HfTa5W6 (Immm)

The starting structure is a calculated one from the Alexandria database (agm006133975).

The geometry is from r2SCAN (our DFT code, 500 eV cutoff) under symmetry constraints. Single-point runs followed with the hybrid HSE06 (our DFT code). Values from PBEsol (our DFT code) and the machine-learned potential PET-OMat-S follow a separate relaxation.

Computing times, on virtual CPUs of a shared AMD EPYC server
Method | k-points | One run
r2SCAN (our DFT code) | 7×7×7 | 2.1 min on 1 CPU
r2SCAN (VASP) | 7×7×7 | not given
PBEsol (our DFT code) | 7×7×7 | 80 s on 1 CPU
r2SCAN+SOC (our DFT code) | 7×7×7 | 2.2 min on 4 CPUs
HSE06 (our DFT code) | 7×7×7 | 59 s on 16 CPUs
HISS (our DFT code) | 7×7×7 | 1.9 min on 16 CPUs
PET-OMat-S | n/a | under 1 s on 1 CPU
One run is the wall time to compute the 12-atom cell from scratch, at fixed geometry with those k-points, plus any analysis of its bands, orbitals and charges, which differs between methods.

HSE06 tends to make a metal's bands too wide and its moments too large, so a GGA is often nearer to measurement. The density of states is a broadened average over interpolated bands, and can be 20% or more from the value at the Fermi level itself.

{"space_group": "Immm (No. 71)", "abc_angstrom": [4.583, 6.48, 13.751], "angles": [90, 90, 90], "sites": [["Hf", "2a", 0, 0, 0], ["Ta", "2d", 0, 0.5, 0], ["Ta", "4i", 0, 0, 0.3329], ["Ta", "4j", 0.5, 0, 0.1659], ["W", "4h", 0, 0.2446, 0.5], ["W", "8l", 0, 0.2526, 0.1686]]}

Formation energy (eV/atom): r2SCAN gives −0.036, PBEsol gives −0.047, PET-OMat-S gives −0.041
Volume per atom (Å³): r2SCAN gives 17.02, PBEsol gives 16.72, PET-OMat-S gives 17.30
Bulk modulus (GPa): PBEsol gives 247, PET-OMat-S gives 220
Density of states within 0.4 eV of E_F (states/eV per atom): r2SCAN gives 0.86, HSE06 gives 0.75, PBEsol gives 0.86
Shear modulus (GPa): PBEsol gives 74, PET-OMat-S gives 57
Debye temperature from elasticity (K): PBEsol gives 266, PET-OMat-S gives 234
Highest phonon at Γ (cm⁻¹): PBEsol gives 192, PET-OMat-S gives 183

It has no band gap in r2SCAN, and the states at the Fermi level are mainly W d and Ta d. It has none in HSE06 or HISS either.

At 0 K, PBEsol finds no imaginary vibration at the zone centre.